Relaxed structures from a DFT study of Cu on B's site in BN (F-43m)

They can include metastable forms and reference structures, such as a clean host or a free molecule. Learned potentials proposed many of the starting structures, and made any amorphous part.

A periodic cell (B139CuN140, charge +1, atomic moments summing to 2.5 μB), relaxed in r2SCAN:
280
Lattice="0 -10.829 -7.2194 10.829 7.2194 0 7.2194 0 10.829" pbc="T T T"
N 2.734 -8.096 -6.311
N 1.038 -9.79 -6.18
N 9.79 -4.646 -6.182
B 3.624 -9.019 -5.407
B 1.812 -7.205 -5.409
B 5.415 -7.22 -5.413
B 7.205 -5.42 -5.408
B 8.988 -3.61 -5.379
B 10.831 -1.768 -5.379
N 2.733 -9.921 -4.486
N 0.908 -8.095 -4.487
N 4.517 -8.12 -4.507
N 2.712 -6.312 -4.51
N 6.313 -6.32 -4.507
N 4.515 -4.511 -4.513
N 8.097 -4.518 -4.488
N 6.317 -2.706 -4.512
N 9.926 -2.706 -4.509
B 1.81 -9.017 -3.595
B 3.612 -7.217 -3.608
B 7.219 -7.222 -3.606
B 1.806 -5.414 -3.61
B 5.413 -5.414 -3.607
B 9.018 -5.421 -3.594
B 3.614 -3.611 -3.613
B 7.207 -3.605 -3.597
B 10.827 -3.609 -3.603
B 9.019 -1.799 -3.603
B 10.825 0.014 -3.596
N 2.709 -8.117 -2.702
N 6.318 -8.123 -2.704
N 4.513 -6.316 -2.707
N 8.12 -6.32 -2.701
N 2.712 -4.516 -2.71
N 6.313 -4.511 -2.703
N 9.925 -4.513 -2.706
N 4.519 -2.71 -2.711
N 8.119 -2.705 -2.705
N 11.73 -2.705 -2.708
N 6.317 -0.902 -2.708
N 9.924 -0.899 -2.705
N 8.12 0.902 -2.708
N 11.732 0.91 -2.701
B 3.609 -9.023 -1.804
B 5.416 -7.217 -1.807
B 3.612 -5.416 -1.804
B 7.219 -5.411 -1.803
B 10.829 -5.416 -1.803
B 1.811 -3.624 -1.811
B 5.416 -3.61 -1.802
B 9.023 -3.608 -1.802
B 12.631 -3.611 -1.806
B 3.625 -1.812 -1.811
B 7.219 -1.802 -1.802
B 10.826 -1.802 -1.803
B 5.417 0 -1.806
B 9.021 0.001 -1.802
B 12.632 0.004 -1.801
B 7.217 1.802 -1.806
B 10.826 1.807 -1.802
N 1.039 -1.041 -1.041
N 4.51 -8.117 -0.906
N 8.124 -8.122 -0.903
N 2.707 -6.314 -0.902
N 6.318 -6.312 -0.907
N 9.927 -6.317 -0.903
N 4.517 -4.516 -0.902
N 8.122 -4.511 -0.902
N 11.73 -4.512 -0.904
N 2.733 -2.733 -0.909
N 6.317 -2.707 -0.901
N 9.926 -2.706 -0.903
N 13.53 -2.706 -0.909
N 4.514 -0.904 -0.903
N 8.12 -0.901 -0.901
N 11.729 -0.9 -0.903
N 6.315 0.901 -0.902
N 9.924 0.904 -0.902
N 8.118 2.705 -0.903
N 11.732 2.708 -0.902
N 9.926 4.508 -0.902
B 5.409 -9.018 -0.014
B 3.607 -7.215 -0.001
B 7.224 -7.207 -0.012
B 5.418 -5.413 -0.001
B 9.027 -5.412 -0.001
B 12.632 -5.416 -0.002
B 3.623 -3.622 0.004
B 7.221 -3.609 0.001
B 10.828 -3.608 -0.001
B 14.425 -3.613 -0.014
B 1.84 -1.841 -0.003
B 5.417 -1.806 0.002
B 9.023 -1.804 0.001
B 12.628 -1.803 -0.003
Cu 0.002 -0.001 -0.001
B 3.616 -0.002 0
B 7.219 -0.001 0.001
B 10.826 0.001 0.001
B 5.413 1.802 -0.001
B 9.021 1.802 0.001
B 12.633 1.804 0.002
B 7.205 3.596 -0.003
B 10.827 3.603 0.001
B 8.987 5.379 0.001
N 6.311 -8.097 0.877
N 4.509 -6.311 0.9
N 8.124 -6.314 0.9
N 11.731 -6.317 0.9
N 2.707 -4.512 0.904
N 6.318 -4.512 0.903
N 9.928 -4.51 0.901
N 13.534 -4.513 0.899
N 4.515 -2.71 0.904
N 8.122 -2.707 0.903
N 11.731 -2.706 0.901
N 15.316 -2.701 0.876
N 2.71 -0.903 0.902
N 6.317 -0.903 0.904
N 9.926 -0.902 0.903
N 13.53 -0.898 0.898
N 4.512 0.901 0.904
N 8.12 0.902 0.904
N 11.729 0.905 0.902
N 6.311 2.701 0.904
N 9.924 2.706 0.904
N 8.096 4.487 0.909
N 11.73 4.509 0.902
B 7.218 -8.989 1.769
B 5.409 -7.204 1.798
B 9.03 -7.213 1.8
B 7.222 -5.412 1.803
B 10.831 -5.412 1.801
B 5.418 -3.61 1.807
B 9.025 -3.608 1.804
B 12.631 -3.609 1.801
B 16.208 -3.608 1.768
B 3.616 -1.81 1.81
B 7.221 -1.806 1.806
B 10.828 -1.804 1.804
B 14.423 -1.797 1.797
B 1.84 0.002 1.841
B 5.417 -0.003 1.807
B 9.024 -0.001 1.805
B 12.629 0.003 1.804
B 7.217 1.799 1.807
B 10.827 1.803 1.807
B 14.436 1.807 1.807
B 9.016 3.594 1.813
B 12.636 3.604 1.81
B 10.826 5.379 1.841
N 6.181 -9.792 2.571
N 8.122 -8.119 2.707
N 6.316 -6.315 2.706
N 9.93 -6.315 2.705
N 4.512 -4.512 2.708
N 8.123 -4.512 2.706
N 11.733 -4.511 2.705
N 15.338 -4.512 2.706
N 6.319 -2.709 2.708
N 9.928 -2.707 2.707
N 13.536 -2.705 2.704
N 4.514 -0.905 2.711
N 8.122 -0.903 2.708
N 11.731 -0.901 2.706
N 15.316 -0.877 2.7
N 6.316 0.9 2.71
N 9.926 0.902 2.708
N 13.53 0.909 2.707
N 8.117 2.701 2.712
N 11.73 2.707 2.709
N 9.92 4.487 2.733
N 13.536 4.511 2.708
N 11.73 6.317 2.711
B 9.06 -8.989 3.612
B 7.22 -7.213 3.608
B 10.843 -7.206 3.606
B 5.413 -5.412 3.61
B 9.027 -5.412 3.606
B 12.635 -5.412 3.607
B 7.221 -3.61 3.609
B 10.83 -3.609 3.606
B 14.432 -3.608 3.608
B 5.417 -1.808 3.611
B 9.025 -1.805 3.608
B 12.632 -1.803 3.608
B 16.208 -1.769 3.607
B 3.623 -0.004 3.624
B 7.22 -0.003 3.611
B 10.829 0 3.609
B 14.425 0.015 3.611
B 5.419 1.803 3.614
B 9.024 1.799 3.613
B 12.631 1.807 3.611
B 10.831 3.596 3.624
B 14.44 3.608 3.611
B 12.637 5.41 3.616
N 8.124 -6.317 4.511
N 11.739 -6.311 4.512
N 6.317 -4.514 4.511
N 9.929 -4.513 4.509
N 13.537 -4.511 4.512
N 4.512 -2.709 4.512
N 8.123 -2.709 4.511
N 11.734 -2.707 4.509
N 15.338 -2.707 4.51
N 6.318 -0.905 4.514
N 9.928 -0.903 4.511
N 13.536 -0.9 4.51
N 17.146 -0.899 4.511
N 4.518 0.902 4.519
N 8.122 0.899 4.514
N 11.732 0.902 4.512
N 15.339 0.905 4.512
N 9.927 2.7 4.518
N 13.535 2.708 4.513
N 11.732 4.51 4.515
N 13.537 6.315 4.514
B 7.218 -5.416 5.411
B 10.833 -5.41 5.413
B 5.413 -3.612 5.412
B 9.026 -3.613 5.409
B 12.633 -3.607 5.413
B 7.22 -1.808 5.412
B 10.833 -1.805 5.409
B 14.433 -1.799 5.417
B 5.417 -0.003 5.416
B 9.027 -0.002 5.412
B 12.636 0.002 5.412
B 16.238 0.007 5.418
B 7.222 1.804 5.414
B 10.831 1.802 5.416
B 14.437 1.807 5.415
B 9.026 3.607 5.417
B 12.635 3.608 5.416
B 14.438 5.41 5.414
N 8.123 -4.519 6.31
N 6.316 -2.711 6.314
N 9.932 -2.712 6.31
N 8.124 -0.906 6.316
N 11.738 -0.903 6.31
N 15.34 -0.901 6.317
N 6.318 0.903 6.318
N 9.929 0.901 6.316
N 13.537 0.903 6.316
N 17.144 0.905 6.318
N 11.732 2.706 6.317
N 15.34 2.708 6.317
N 13.536 4.511 6.317
N 15.339 6.315 6.315
B 7.216 -3.624 7.205
B 9.032 -1.813 7.203
B 12.636 -1.803 7.217
B 7.221 -0.002 7.213
B 10.844 0.001 7.206
B 14.437 0.002 7.22
B 9.029 1.807 7.214
B 12.636 1.806 7.218
B 16.239 1.805 7.219
B 10.831 3.611 7.217
B 14.437 3.608 7.218
B 16.24 5.409 7.213
N 8.128 -2.734 8.095
N 6.318 -0.903 8.118
N 9.954 -0.91 8.096
N 8.122 0.9 8.119
N 11.734 0.903 8.12
N 9.928 2.707 8.121
N 13.537 2.707 8.121
N 17.144 2.705 8.12
N 15.34 4.511 8.121
B 7.222 -1.842 8.988
B 9.06 -0.004 8.989
B 10.836 1.808 9.019
B 12.634 3.61 9.02
B 16.238 3.603 9.02
B 14.432 5.411 9.019
N 9.93 0.901 9.927
N 11.733 2.708 9.925
N 13.535 4.511 9.924

A periodic cell (B63CuN64, charge +2), relaxed in HSE06:
128
Lattice="-7.2194 0 7.2194 0 7.2194 7.2194 -7.2194 7.2194 0" pbc="T T T"
B -3.614 3.606 0.007
B -3.624 1.808 1.814
B -0.022 1.837 1.815
B -1.816 3.622 1.814
B -3.604 5.405 1.814
B -5.394 7.194 1.811
N -2.712 2.706 2.707
N -4.514 4.506 2.708
N -6.323 6.313 2.696
N -8.125 8.12 2.695
B -3.613 0.011 3.607
B -5.417 1.803 3.615
B -1.815 1.808 3.61
B -7.212 3.607 3.607
B -3.613 3.606 3.61
B -0.015 3.606 3.607
B -5.412 5.405 3.61
B -1.81 5.41 3.615
B -7.224 7.217 3.605
B -3.614 7.202 3.607
B -5.421 9.02 3.609
N -4.517 2.704 4.513
N -6.32 4.513 4.506
N -2.71 4.509 4.512
N -8.124 6.315 4.502
N -4.518 6.314 4.507
N -9.929 8.118 4.507
N -6.322 8.117 4.502
N -8.126 9.92 4.506
B -3.607 1.805 5.404
B -7.234 1.852 5.391
B -5.415 3.617 5.404
B -1.813 3.595 5.403
B -7.223 5.415 5.412
B -3.62 5.408 5.404
B -12.597 7.21 5.396
B -9.025 7.215 5.412
B -5.421 7.217 5.413
B -1.848 7.222 5.396
B -7.224 9.016 5.413
B -3.628 9.03 5.413
B -5.411 10.809 5.411
B -7.212 12.58 5.392
N -6.323 2.718 6.314
N -8.127 4.514 6.312
N -4.517 4.513 6.312
N -9.928 6.313 6.313
N -6.322 6.316 6.311
N -2.717 6.315 6.315
N -11.729 8.117 6.316
N -8.125 8.116 6.312
N -4.517 8.119 6.313
N -9.929 9.92 6.312
N -6.32 9.918 6.313
N -8.124 11.714 6.313
B -5.393 1.833 7.183
B -7.228 3.624 7.221
B -3.614 3.607 7.185
B -9.026 5.414 7.222
B -5.424 5.418 7.217
B -1.834 5.38 7.183
B -10.82 7.211 7.22
B -7.223 7.216 7.22
B -3.626 7.221 7.22
B -9.023 9.014 7.217
B -5.42 9.017 7.222
B -1.872 9.09 7.219
B -7.218 10.808 7.22
B -5.355 12.561 7.219
N -8.132 2.723 8.123
N -9.93 4.513 8.125
N -6.321 4.513 8.121
N -11.724 6.307 8.12
N -8.126 6.315 8.122
N -4.517 6.314 8.12
N -9.929 8.118 8.12
N -6.321 8.117 8.123
N -2.723 8.126 8.12
N -11.722 9.938 8.127
N -8.125 9.919 8.12
N -4.517 9.919 8.125
N -9.944 11.713 8.127
N -6.314 11.709 8.123
N -13.431 8.24 8.221
N -8.235 13.411 8.222
B -5.422 3.619 9.02
B -7.225 5.418 9.026
B -3.625 5.414 9.019
B -9.023 7.215 9.026
B -5.423 7.217 9.026
B -1.833 7.238 9.03
B -10.822 9.018 9.019
B -7.221 9.015 9.026
B -9.024 10.813 9.02
B -5.41 10.811 9.034
B -7.204 12.595 9.034
N -8.125 4.516 9.932
N -9.926 6.315 9.93
N -6.322 6.314 9.933
N -11.724 8.125 9.93
N -8.125 8.118 9.932
N -4.521 8.117 9.931
N -13.537 9.937 9.931
N -9.931 9.924 9.919
N -6.321 9.917 9.931
N -11.734 11.728 9.92
N -8.129 11.714 9.931
N -9.942 13.527 9.929
B -5.416 5.407 10.819
B -7.223 7.216 10.833
B -9.03 9.025 10.819
B -10.833 10.825 10.822
B -9.026 12.632 10.828
N -9.947 8.131 11.718
N -11.738 9.921 11.72
N -8.136 9.947 11.712
N -13.531 11.705 11.712
N -9.929 11.732 11.72
N -11.718 13.52 11.717
N -8.116 6.319 11.752
N -6.329 8.113 11.752
B -9.036 10.843 12.63
B -10.818 12.622 12.632
N -8.299 8.309 13.457
N -9.966 9.961 13.532
N -11.699 11.691 13.532
N -13.367 13.344 13.458
Cu -7.224 7.216 14.303

A periodic cell (B63CuN64, charge +1, net moment 3 μB), relaxed in HSE06:
128
Lattice="-7.2194 0 7.2194 0 7.2194 7.2194 -7.2194 7.2194 0" pbc="T T T"
B -3.609 3.609 0.002
Cu -7.219 7.219 0.011
B -3.614 1.807 1.808
B -5.412 3.605 1.807
B -1.807 3.613 1.808
B -3.605 5.411 1.808
B -5.377 7.218 1.84
N -2.708 2.707 2.705
N -4.512 4.511 2.704
N -6.318 6.318 2.706
N -8.12 8.12 2.706
B -3.61 0.004 3.611
B -5.412 1.807 3.606
B -1.808 1.808 3.613
B -7.216 3.609 3.611
B -3.61 3.609 3.61
B -0.004 3.61 3.611
B -9.027 5.411 3.622
B -5.411 5.41 3.613
B -1.807 5.411 3.606
B -7.219 7.219 3.616
B -3.609 7.214 3.612
B -5.411 9.027 3.622
N -4.512 2.707 4.511
N -6.316 4.512 4.51
N -2.707 4.511 4.511
N -8.122 6.316 4.511
N -4.513 6.316 4.51
N -9.926 8.122 4.51
N -6.317 8.121 4.511
N -8.122 9.926 4.51
B -5.382 0.001 5.381
B -3.605 1.807 5.411
B -9.027 3.619 5.413
B -5.412 3.613 5.411
B -1.807 3.605 5.411
B -10.819 5.411 5.413
B -7.219 5.415 5.416
B -3.614 5.411 5.411
B 0 5.381 5.38
B -9.023 7.22 5.416
B -5.415 7.218 5.416
B -1.838 7.217 5.381
B -7.22 9.022 5.416
B -3.62 9.027 5.413
B -5.412 10.819 5.413
N -6.318 2.708 6.317
N -8.122 4.512 6.316
N -4.512 4.511 6.314
N -9.926 6.316 6.316
N -6.316 6.316 6.315
N -2.709 6.317 6.317
N -11.73 8.12 6.317
N -8.122 8.121 6.316
N -4.513 8.122 6.316
N -9.927 9.927 6.314
N -6.317 9.925 6.315
N -8.12 11.73 6.317
B -5.379 1.839 7.216
B -7.219 3.617 7.22
B -3.61 3.609 7.213
B -9.023 5.415 7.222
B -5.416 5.415 7.219
B -1.839 5.379 7.216
B -10.822 7.219 7.22
B -7.219 7.219 7.22
B -3.617 7.219 7.22
B -9.023 9.023 7.218
B -5.416 9.023 7.222
B -7.219 10.821 7.221
N -8.12 2.707 8.118
N -9.926 4.511 8.121
N -6.316 4.512 8.122
N -11.73 6.318 8.118
N -8.122 6.316 8.121
N -4.512 6.315 8.122
N -9.926 8.122 8.122
N -6.317 8.121 8.121
N -2.709 8.12 8.119
N -11.713 9.945 8.128
N -8.123 9.925 8.121
N -4.512 9.926 8.121
N -9.945 11.712 8.128
N -6.319 11.731 8.118
N -13.396 8.261 8.258
N -8.262 13.396 8.258
B -5.412 3.62 9.029
B -7.22 5.416 9.024
B -3.621 5.411 9.03
B -9.023 7.218 9.024
B -5.416 7.22 9.024
B -10.818 9.026 9.029
B -7.218 9.022 9.024
B -9.027 10.817 9.029
B -7.218 1.841 9.06
B -1.841 7.219 9.059
B -7.22 12.596 9.06
N -8.122 4.512 9.926
N -9.927 6.316 9.926
N -6.316 6.315 9.926
N -11.712 8.127 9.945
N -8.123 8.122 9.926
N -4.512 8.121 9.926
N -13.531 9.945 9.945
N -9.927 9.926 9.927
N -6.317 9.926 9.926
N -11.732 11.73 9.927
N -8.127 11.712 9.945
N -9.945 13.53 9.945
B -5.411 5.411 10.821
B -7.219 7.219 10.822
B -9.027 9.027 10.821
B -10.829 10.828 10.831
N -8.12 6.318 11.729
N -9.942 8.126 11.714
N -6.318 8.12 11.73
N -11.731 9.927 11.731
N -8.127 9.943 11.714
N -13.531 11.714 11.714
N -9.927 11.73 11.731
N -11.715 13.53 11.714
B -7.219 9.057 12.6
N -8.251 8.25 13.404
N -13.407 13.407 13.405
N -9.945 9.944 13.531
N -11.713 11.713 13.531
B -9.061 9.059 14.435
B -12.597 12.597 14.435

A periodic cell (B63CuN64, net moment 2 μB), relaxed in HSE06:
128
Lattice="-7.2194 0 7.2194 0 7.2194 7.2194 -7.2194 7.2194 0" pbc="T T T"
B -3.614 1.805 1.809
B -5.413 3.604 1.81
B -1.806 3.614 1.81
B -3.605 5.413 1.809
N -2.708 2.708 2.709
N -4.511 4.511 2.709
N -6.317 6.317 2.705
N -8.121 8.121 2.705
B -5.418 1.801 3.618
B -1.806 1.805 3.612
B -7.221 3.611 3.609
B -3.61 3.609 3.613
B -9.025 5.412 3.613
B -5.413 5.413 3.612
B -1.802 5.417 3.618
B -10.827 7.218 3.61
B -7.219 7.219 3.609
B -3.611 7.22 3.61
B -5.413 9.025 3.614
B -7.218 10.827 3.61
N -4.513 2.706 4.515
N -6.317 4.513 4.512
N -2.706 4.513 4.515
N -8.122 6.317 4.51
N -4.513 6.317 4.512
N -9.926 8.121 4.511
N -6.317 8.121 4.51
N -8.122 9.925 4.511
B -9.031 3.62 5.412
B -5.416 3.611 5.415
B -10.819 5.406 5.412
B -7.219 5.415 5.415
B -3.611 5.415 5.416
B -9.024 7.219 5.415
B -5.415 7.219 5.416
B -10.828 9.022 5.415
B -7.219 9.023 5.415
B -3.619 9.031 5.412
B -9.023 10.826 5.415
B -5.407 10.818 5.412
N -6.321 2.712 6.319
N -8.123 4.515 6.316
N -4.513 4.513 6.316
N -9.924 6.315 6.316
N -6.318 6.317 6.316
N -2.711 6.321 6.319
N -11.728 8.117 6.319
N -8.121 8.12 6.316
N -4.514 8.122 6.316
N -9.926 9.924 6.315
N -6.316 9.923 6.316
N -8.117 11.725 6.319
B -7.222 3.614 7.223
B -3.61 3.609 7.216
B -9.024 5.415 7.223
B -5.415 5.416 7.221
B -10.826 7.216 7.223
B -7.219 7.219 7.222
B -3.613 7.222 7.223
B -12.61 9.049 7.223
B -9.023 9.022 7.221
B -5.414 9.023 7.223
B -7.216 10.823 7.223
B -3.61 10.829 7.218
B -9.047 12.608 7.223
N -8.125 2.717 8.121
N -9.925 4.513 8.125
N -6.317 4.515 8.122
N -11.723 6.313 8.121
N -8.121 6.317 8.122
N -4.514 6.317 8.123
N -9.924 8.121 8.122
N -6.318 8.12 8.123
N -2.715 8.124 8.121
N -11.715 9.943 8.123
N -8.121 9.922 8.122
N -4.513 9.924 8.125
N -9.943 11.714 8.123
N -6.313 11.721 8.121
N -13.421 8.241 8.241
N -8.237 13.416 8.241
B -7.215 1.832 9.046
B -5.413 3.617 9.027
B -7.22 5.416 9.028
B -3.616 5.413 9.026
B -12.609 7.223 9.044
B -9.022 7.218 9.028
B -5.416 7.22 9.028
B -1.829 7.215 9.044
B -10.822 9.025 9.026
B -7.218 9.021 9.029
B -9.025 10.821 9.027
B -7.224 12.606 9.045
N -8.122 4.515 9.93
N -9.924 6.317 9.93
N -6.316 6.316 9.928
N -11.716 8.123 9.938
N -8.122 8.121 9.928
N -4.515 8.121 9.93
N -13.535 9.943 9.939
N -9.927 9.927 9.923
N -6.317 9.923 9.93
N -11.731 11.73 9.923
N -8.123 11.714 9.939
N -9.942 13.534 9.938
B -7.219 7.219 10.837
B -9.029 9.029 10.823
B -10.829 10.829 10.827
B -12.629 12.628 10.823
N -8.115 6.323 11.742
N -9.951 8.127 11.708
N -6.323 8.115 11.742
N -11.733 9.925 11.725
N -8.127 9.952 11.708
N -13.531 11.705 11.708
N -9.925 11.732 11.725
N -11.707 13.53 11.709
B -9.056 7.247 12.617
B -7.248 9.059 12.616
B -14.41 12.598 12.616
B -12.602 14.41 12.617
N -8.285 8.29 13.424
N -13.374 13.368 13.424
N -9.958 9.958 13.534
N -11.7 11.699 13.534
Cu -7.219 7.219 14.37
B -9.067 9.069 14.422
B -12.591 12.589 14.422

A periodic cell (B63CuN64, charge -1, net moment 1 μB), relaxed in HSE06:
128
Lattice="-7.2194 0 7.2194 0 7.2194 7.2194 -7.2194 7.2194 0" pbc="T T T"
B -3.613 5.416 1.802
N -2.707 2.707 2.707
N -4.513 4.512 2.707
N -6.317 6.316 2.719
N -8.122 8.121 2.719
B -3.61 3.609 3.612
B -5.415 5.415 3.615
B -7.219 7.219 3.613
B -9.024 9.022 3.615
N -4.514 2.706 4.513
N -6.316 4.511 4.514
N -2.706 4.513 4.513
N -8.123 6.315 4.515
N -4.509 6.317 4.515
N -9.929 8.121 4.515
N -6.315 8.123 4.516
N -8.123 9.926 4.514
B -5.417 3.607 5.42
B -7.22 5.413 5.417
B -3.604 5.417 5.42
B -9.027 7.218 5.417
B -5.411 7.219 5.417
B -10.835 9.02 5.42
B -7.219 9.025 5.417
B -9.021 10.831 5.42
N -6.321 2.709 6.319
N -8.124 4.513 6.315
N -4.51 4.512 6.319
N -9.928 6.315 6.315
N -6.316 6.317 6.318
N -2.702 6.323 6.32
N -11.737 8.115 6.32
N -8.122 8.121 6.317
N -4.511 8.123 6.315
N -9.928 9.925 6.319
N -6.315 9.924 6.315
N -8.117 11.728 6.319
B -7.221 3.607 7.221
B -9.027 5.413 7.22
B -5.412 5.414 7.222
B -10.837 7.217 7.221
B -7.219 7.219 7.221
B -3.601 7.221 7.221
B -12.627 9.038 7.247
B -9.026 9.024 7.222
B -5.411 9.024 7.22
B -10.829 10.828 7.228
B -7.218 10.831 7.221
B -9.031 12.619 7.247
N -8.121 2.712 8.119
N -9.928 4.512 8.12
N -6.316 4.513 8.122
N -11.734 6.319 8.118
N -8.122 6.317 8.12
N -4.511 6.316 8.122
N -9.928 8.122 8.122
N -6.316 8.121 8.12
N -2.705 8.119 8.117
N -11.716 9.943 8.125
N -8.123 9.924 8.122
N -4.511 9.925 8.12
N -9.942 11.714 8.125
N -6.318 11.725 8.119
N -13.426 8.248 8.274
N -8.232 13.408 8.274
B -9.022 3.609 9.022
B -7.219 5.413 9.026
B -9.026 7.219 9.025
B -5.412 7.219 9.026
B -10.826 9.026 9.03
B -7.219 9.024 9.026
B -3.606 9.021 9.021
B -12.631 10.833 9.031
B -9.026 10.824 9.031
B -5.416 10.829 9.021
B -10.831 12.631 9.03
B -12.621 7.24 9.05
B -14.42 9.046 9.052
B -7.238 12.611 9.052
B -9.037 14.417 9.05
N -8.122 4.512 9.925
N -9.928 6.317 9.924
N -6.315 6.315 9.922
N -11.712 8.123 9.947
N -8.124 8.123 9.922
N -4.511 8.121 9.924
N -13.537 9.949 9.949
N -9.928 9.927 9.924
N -6.316 9.925 9.924
N -11.73 11.73 9.924
N -8.121 11.708 9.949
N -9.946 13.534 9.947
B -9.021 5.418 10.83
B -10.83 7.226 10.828
B -7.219 7.219 10.83
B -12.63 9.029 10.835
B -9.029 9.03 10.824
B -5.418 9.02 10.83
B -14.432 10.827 10.828
B -10.829 10.828 10.829
B -7.226 10.83 10.828
B -12.628 12.627 10.824
B -9.028 12.628 10.835
B -10.827 14.431 10.828
N -8.119 6.319 11.723
N -9.952 8.124 11.703
N -6.32 8.118 11.723
N -11.731 9.926 11.729
N -8.122 9.955 11.7
N -13.536 11.702 11.7
N -9.926 11.731 11.729
N -11.706 13.533 11.703
B -9.038 7.255 12.61
B -10.831 9.03 12.629
B -7.253 9.047 12.608
B -12.628 10.824 12.628
B -9.03 10.832 12.628
B -14.405 12.61 12.608
B -10.826 12.627 12.629
B -12.62 14.402 12.61
N -8.263 8.279 13.381
N -13.395 13.378 13.381
N -9.951 9.952 13.533
N -11.707 11.705 13.533
Cu -7.219 7.219 14.429
B -9.037 9.044 14.404
B -10.829 10.829 14.43
B -12.62 12.613 14.404

A periodic cell (B63CuN64, charge -2), relaxed in HSE06:
128
Lattice="-7.2194 0 7.2194 0 7.2194 7.2194 -7.2194 7.2194 0" pbc="T T T"
N -2.706 2.705 2.705
N -4.513 4.514 2.704
N -6.32 6.319 2.709
N -8.118 8.118 2.709
B -3.61 3.609 3.61
B -5.421 5.421 3.606
B -7.22 7.218 3.601
B -9.017 9.017 3.605
N -4.513 2.706 4.513
N -6.316 4.512 4.512
N -2.707 4.514 4.511
N -8.123 6.315 4.514
N -4.512 6.316 4.512
N -9.925 8.122 4.511
N -6.316 8.121 4.513
N -8.122 9.925 4.512
B -5.422 3.604 5.422
B -7.221 5.412 5.413
B -3.605 5.42 5.422
B -9.026 7.218 5.413
B -5.412 7.22 5.413
B -10.834 9.016 5.422
B -7.217 9.026 5.412
B -9.019 10.833 5.421
N -6.32 2.711 6.32
N -8.122 4.514 6.315
N -4.513 4.512 6.316
N -9.924 6.315 6.314
N -6.318 6.317 6.317
N -2.711 6.319 6.319
N -11.728 8.118 6.321
N -8.12 8.121 6.316
N -4.514 8.122 6.316
N -9.926 9.924 6.315
N -6.316 9.925 6.315
N -8.119 11.726 6.318
B -7.219 3.601 7.221
B -9.027 5.411 7.219
B -5.412 5.412 7.221
B -10.837 7.218 7.221
B -7.22 7.219 7.221
B -3.601 7.218 7.221
B -9.026 9.025 7.222
B -5.412 9.027 7.219
B -10.829 10.829 7.229
B -7.219 10.838 7.221
B -12.626 9.032 7.257
B -9.032 12.625 7.256
N -8.117 2.709 8.117
N -9.926 4.512 8.122
N -6.315 4.514 8.123
N -11.729 6.32 8.117
N -8.121 6.316 8.12
N -4.514 6.314 8.123
N -9.925 8.123 8.123
N -6.317 8.121 8.12
N -2.71 8.116 8.117
N -8.123 9.924 8.122
N -4.512 9.925 8.121
N -11.704 9.953 8.122
N -9.953 11.704 8.122
N -6.32 11.728 8.119
N -13.383 8.275 8.276
N -8.276 13.382 8.276
B -9.017 3.604 9.017
B -10.833 5.422 9.018
B -7.218 5.412 9.028
B -9.026 7.22 9.027
B -5.412 7.218 9.027
B -12.626 7.255 9.033
B -14.401 9.031 9.033
B -10.829 9.03 9.031
B -7.221 9.026 9.027
B -3.604 9.017 9.017
B -12.628 10.829 9.031
B -9.03 10.828 9.031
B -5.42 10.832 9.019
B -10.829 12.627 9.031
B -7.256 12.627 9.032
B -9.032 14.401 9.034
N -8.122 4.511 9.924
N -9.926 6.316 9.926
N -6.315 6.315 9.924
N -8.124 8.122 9.924
N -4.513 8.123 9.924
N -9.927 9.926 9.926
N -6.316 9.925 9.925
N -11.731 11.731 9.926
N -11.704 8.124 9.954
N -13.533 9.954 9.954
N -8.123 11.703 9.953
N -9.956 13.533 9.955
B -9.017 5.42 10.833
B -10.829 7.229 10.83
B -7.219 7.218 10.838
B -12.628 9.029 10.832
B -9.029 9.03 10.829
B -5.421 9.017 10.835
B -14.428 10.828 10.83
B -10.829 10.829 10.83
B -7.23 10.828 10.831
B -12.629 12.627 10.83
B -9.029 12.627 10.83
B -10.83 14.43 10.831
N -8.119 6.32 11.727
N -9.953 8.123 11.703
N -6.321 8.118 11.726
N -11.73 9.927 11.73
N -8.124 9.953 11.704
N -13.535 11.704 11.704
N -9.928 11.732 11.73
N -11.704 13.533 11.703
B -9.032 7.255 12.627
B -10.831 9.029 12.629
B -7.255 9.031 12.628
B -12.628 10.827 12.629
B -9.03 10.831 12.629
B -14.403 12.626 12.628
B -10.829 12.627 12.63
B -12.625 14.403 12.627
N -8.279 8.279 13.381
N -13.379 13.379 13.38
N -9.955 9.954 13.531
N -11.704 11.702 13.534
Cu -7.219 7.219 14.431
B -9.032 9.031 14.404
B -10.828 10.828 14.428
B -12.628 12.626 14.404
